Relaxed structures: Pb3ZnSe4

In Pb3ZnSe4, every Se atom was replaced by S or Te. Each began in the structure of Pb3ZnSe4, and the atoms and the lattice relaxed within its symmetry.

Pb3ZnSe4 (P-43m), unstable to distortion according to a learned potential, relaxed in PBEsol (GPAW):
{"group": "P-43m", "cell": {"a": 6.478}, "sites": [["Pb", "3c", 0, 0.5, 0.5], ["Se", "4e", 0.2208, 0.2208, 0.2208], ["Zn", "1a", 0, 0, 0]]}

Pb3ZnSe4 (P-43m), unstable to distortion according to a learned potential, relaxed in LDA (Quantum ESPRESSO):
{"group": "P-43m", "cell": {"a": 6.405}, "sites": [["Pb", "3c", 0, 0.5, 0.5], ["Se", "4e", 0.2202, 0.2202, 0.2202], ["Zn", "1a", 0, 0, 0]]}

Pb3ZnSe4 (P-43m), unstable to distortion according to a learned potential, relaxed in vdW-DF-C09 (SIESTA):
{"group": "P-43m", "cell": {"a": 6.554}, "sites": [["Pb", "3c", 0, 0.5, 0.5], ["Se", "4e", 0.2224, 0.2224, 0.2224], ["Zn", "1a", 0, 0, 0]]}

Pb3ZnS4 (P-43m), unstable to distortion according to a learned potential, relaxed in r2SCAN (VASP):
{"group": "P-43m", "cell": {"a": 6.282}, "sites": [["Pb", "3c", 0, 0.5, 0.5], ["S", "4e", 0.2184, 0.2184, 0.2184], ["Zn", "1a", 0, 0, 0]]}

Pb3ZnS4 (P-43m), unstable to distortion according to a learned potential, relaxed in PBEsol (GPAW):
{"group": "P-43m", "cell": {"a": 6.224}, "sites": [["Pb", "3c", 0, 0.5, 0.5], ["S", "4e", 0.2188, 0.2188, 0.2188], ["Zn", "1a", 0, 0, 0]]}

Pb3ZnS4 (P-43m), unstable to distortion according to a learned potential, relaxed in LDA (Quantum ESPRESSO):
{"group": "P-43m", "cell": {"a": 6.156}, "sites": [["Pb", "3c", 0, 0.5, 0.5], ["S", "4e", 0.2182, 0.2182, 0.2182], ["Zn", "1a", 0, 0, 0]]}

Pb3ZnTe4 (P-43m), unstable to distortion according to a learned potential, relaxed in PBEsol (GPAW):
{"group": "P-43m", "cell": {"a": 6.896}, "sites": [["Pb", "3c", 0, 0.5, 0.5], ["Te", "4e", 0.2223, 0.2223, 0.2223], ["Zn", "1a", 0, 0, 0]]}

Pb3ZnTe4 (P-43m), unstable to distortion according to a learned potential, relaxed in LDA (Quantum ESPRESSO):
{"group": "P-43m", "cell": {"a": 6.825}, "sites": [["Pb", "3c", 0, 0.5, 0.5], ["Te", "4e", 0.2222, 0.2222, 0.2222], ["Zn", "1a", 0, 0, 0]]}

Pb3ZnTe4 (P-43m), unstable to distortion according to a learned potential, relaxed in vdW-DF-C09 (SIESTA):
{"group": "P-43m", "cell": {"a": 6.968}, "sites": [["Pb", "3c", 0, 0.5, 0.5], ["Te", "4e", 0.2242, 0.2242, 0.2242], ["Zn", "1a", 0, 0, 0]]}

Pb3ZnS4 (P-43m), held on the lattice of Pb3ZnSe4, relaxed in r2SCAN (VASP):
{"group": "P-43m", "cell": {"a": 6.539}, "sites": [["Pb", "3c", 0, 0.5, 0.5], ["S", "4e", 0.2195, 0.2195, 0.2195], ["Zn", "1a", 0, 0, 0]]}

Pb3ZnS4 (P-43m), held on the lattice of Pb3ZnSe4, relaxed in PBEsol (GPAW):
{"group": "P-43m", "cell": {"a": 6.478}, "sites": [["Pb", "3c", 0, 0.5, 0.5], ["S", "4e", 0.22, 0.22, 0.22], ["Zn", "1a", 0, 0, 0]]}

Pb3ZnS4 (P-43m), held on the lattice of Pb3ZnSe4, relaxed in LDA (Quantum ESPRESSO):
{"group": "P-43m", "cell": {"a": 6.406}, "sites": [["Pb", "3c", 0, 0.5, 0.5], ["S", "4e", 0.2192, 0.2192, 0.2192], ["Zn", "1a", 0, 0, 0]]}
